Relaxed structures: Ni3CuAl4

In Ni3CuAl4, one Al atom in 16 was replaced by Zn or Cd. All runs used one cell of 32 atoms, in which the atoms and the lattice relaxed.

Ni3CuAl4 (Im-3m), relaxed in optPBE-vdW (VASP):
{"group": "Im-3m", "cell": {"a": 5.841}, "sites": [["Al", "8c", 0.25, 0.25, 0.25], ["Cu", "2a", 0, 0, 0], ["Ni", "6b", 0, 0, 0.5]]}

Ni3CuAl4 (Im-3m), relaxed in HSE06 (our DFT code):
{"group": "Im-3m", "cell": {"a": 5.779}, "sites": [["Al", "8c", 0.25, 0.25, 0.25], ["Cu", "2a", 0, 0, 0], ["Ni", "6b", 0, 0, 0.5]]}

Ni3CuAl4 (Im-3m), relaxed in HISS (our DFT code):
{"group": "Im-3m", "cell": {"a": 5.756}, "sites": [["Al", "8c", 0.25, 0.25, 0.25], ["Cu", "2a", 0, 0, 0], ["Ni", "6b", 0, 0, 0.5]]}

Zn substituting for Al in Ni3CuAl4 (Im-3m), 1 in 16, relaxed in r2SCAN (our DFT code):
{"group": "R-3m", "cell": {"a": 8.156, "c": 19.95}, "sites": [["Al", "3b", 0, 0, 0.5], ["Al", "6c", 0, 0, 0.2496], ["Al", "9d", 0, 0.5, 0.5], ["Al", "9e", 0, 0.5, 0], ["Al", "18h", 0.001, 0.5005, 0.7494], ["Cu", "6c", 0, 0, 0.1246], ["Cu", "6c", 0, 0, 0.3749], ["Ni", "18h", 0.0004, 0.5002, 0.1252], ["Ni", "18h", 0.0039, 0.502, 0.3756], ["Zn", "3a", 0, 0, 0]]}

Zn substituting for Al in Ni3CuAl4 (Im-3m), 1 in 16, relaxed in PBEsol (our DFT code):
{"group": "R-3m", "cell": {"a": 8.151, "c": 19.937}, "sites": [["Al", "3b", 0, 0, 0.5], ["Al", "6c", 0, 0, 0.2495], ["Al", "9d", 0, 0.5, 0.5], ["Al", "9e", 0, 0.5, 0], ["Al", "18h", 0.0013, 0.5007, 0.7493], ["Cu", "6c", 0, 0, 0.1245], ["Cu", "6c", 0, 0, 0.3749], ["Ni", "18h", 0.0005, 0.5002, 0.1252], ["Ni", "18h", 0.0039, 0.502, 0.3757], ["Zn", "3a", 0, 0, 0]]}

Zn substituting for Al in Ni3CuAl4 (Im-3m), 1 in 16, relaxed in optPBE-vdW (VASP):
{"group": "R-3m", "cell": {"a": 8.265, "c": 20.216}, "sites": [["Al", "3a", 0, 0, 0], ["Al", "6c", 0, 0, 0.2505], ["Al", "9d", 0, 0.5, 0.5], ["Al", "9e", 0, 0.5, 0], ["Al", "18h", 0.0012, 0.5006, 0.2493], ["Cu", "6c", 0, 0, 0.1251], ["Cu", "6c", 0, 0, 0.3752], ["Ni", "18h", 0.0006, 0.5003, 0.6253], ["Ni", "18h", 0.0052, 0.5026, 0.8758], ["Zn", "3b", 0, 0, 0.5]]}

Zn substituting for Al in Ni3CuAl4 (Im-3m), 1 in 16, relaxed in HSE06 (our DFT code):
{"group": "R-3m", "cell": {"a": 8.178, "c": 19.997}, "sites": [["Al", "3b", 0, 0, 0.5], ["Al", "6c", 0, 0, 0.2495], ["Al", "9d", 0, 0.5, 0.5], ["Al", "9e", 0, 0.5, 0], ["Al", "18h", 0.0011, 0.5006, 0.7493], ["Cu", "6c", 0, 0, 0.1247], ["Cu", "6c", 0, 0, 0.3748], ["Ni", "18h", 0.0005, 0.5002, 0.1253], ["Ni", "18h", 0.0058, 0.5029, 0.3759], ["Zn", "3a", 0, 0, 0]]}

Zn substituting for Al in Ni3CuAl4 (Im-3m), 1 in 16, relaxed in HISS (our DFT code):
{"group": "R-3m", "cell": {"a": 8.145, "c": 19.915}, "sites": [["Al", "3b", 0, 0, 0.5], ["Al", "6c", 0, 0, 0.2495], ["Al", "9d", 0, 0.5, 0.5], ["Al", "9e", 0, 0.5, 0], ["Al", "18h", 0.0012, 0.5006, 0.7492], ["Cu", "6c", 0, 0, 0.1246], ["Cu", "6c", 0, 0, 0.3748], ["Ni", "18h", 0.0005, 0.5002, 0.1253], ["Ni", "18h", 0.0059, 0.5029, 0.3759], ["Zn", "3a", 0, 0, 0]]}

Cd substituting for Al in Ni3CuAl4 (Im-3m), 1 in 16, relaxed in r2SCAN (our DFT code):
{"group": "R-3m", "cell": {"a": 8.202, "c": 20.067}, "sites": [["Al", "3b", 0, 0, 0.5], ["Al", "6c", 0, 0, 0.2497], ["Al", "9d", 0, 0.5, 0.5], ["Al", "9e", 0, 0.5, 0], ["Al", "18h", 0.0011, 0.5006, 0.2501], ["Cd", "3a", 0, 0, 0], ["Cu", "6c", 0, 0, 0.1282], ["Cu", "6c", 0, 0, 0.3745], ["Ni", "18h", 0.0002, 0.5001, 0.1255], ["Ni", "18h", 0.0134, 0.5067, 0.3768]]}

Cd substituting for Al in Ni3CuAl4 (Im-3m), 1 in 16, relaxed in PBEsol (our DFT code):
{"group": "R-3m", "cell": {"a": 8.195, "c": 20.048}, "sites": [["Al", "3b", 0, 0, 0.5], ["Al", "6c", 0, 0, 0.2496], ["Al", "9d", 0, 0.5, 0.5], ["Al", "9e", 0, 0.5, 0], ["Al", "18h", 0.0005, 0.5003, 0.2503], ["Cd", "3a", 0, 0, 0], ["Cu", "6c", 0, 0, 0.1282], ["Cu", "6c", 0, 0, 0.3745], ["Ni", "18h", 0.0003, 0.5001, 0.1255], ["Ni", "18h", 0.0134, 0.5067, 0.3768]]}

Cd substituting for Al in Ni3CuAl4 (Im-3m), 1 in 16, relaxed in optPBE-vdW (VASP):
{"group": "R-3m", "cell": {"a": 8.313, "c": 20.335}, "sites": [["Al", "3b", 0, 0, 0.5], ["Al", "6c", 0, 0, 0.2496], ["Al", "9d", 0, 0.5, 0.5], ["Al", "9e", 0, 0.5, 0], ["Al", "18h", 0.0009, 0.5005, 0.2502], ["Cd", "3a", 0, 0, 0], ["Cu", "6c", 0, 0, 0.1285], ["Cu", "6c", 0, 0, 0.3746], ["Ni", "18h", 0.0006, 0.5003, 0.1256], ["Ni", "18h", 0.0151, 0.5075, 0.377]]}

Cd substituting for Al in Ni3CuAl4 (Im-3m), 1 in 16, relaxed in HSE06 (our DFT code):
{"group": "R-3m", "cell": {"a": 8.222, "c": 20.11}, "sites": [["Al", "3a", 0, 0, 0], ["Al", "6c", 0, 0, 0.2504], ["Al", "9d", 0, 0.5, 0.5], ["Al", "9e", 0, 0.5, 0], ["Al", "18h", 0.001, 0.5005, 0.7502], ["Cd", "3b", 0, 0, 0.5], ["Cu", "6c", 0, 0, 0.1255], ["Cu", "6c", 0, 0, 0.3719], ["Ni", "18h", 0.0006, 0.5003, 0.6257], ["Ni", "18h", 0.0149, 0.5075, 0.877]]}

Cd substituting for Al in Ni3CuAl4 (Im-3m), 1 in 16, relaxed in HISS (our DFT code):
{"group": "R-3m", "cell": {"a": 8.19, "c": 20.03}, "sites": [["Al", "3b", 0, 0, 0.5], ["Al", "6c", 0, 0, 0.2497], ["Al", "9d", 0, 0.5, 0.5], ["Al", "9e", 0, 0.5, 0], ["Al", "18h", 0.001, 0.5005, 0.2502], ["Cd", "3a", 0, 0, 0], ["Cu", "6c", 0, 0, 0.1281], ["Cu", "6c", 0, 0, 0.3745], ["Ni", "18h", 0.0005, 0.5003, 0.1257], ["Ni", "18h", 0.015, 0.5075, 0.377]]}
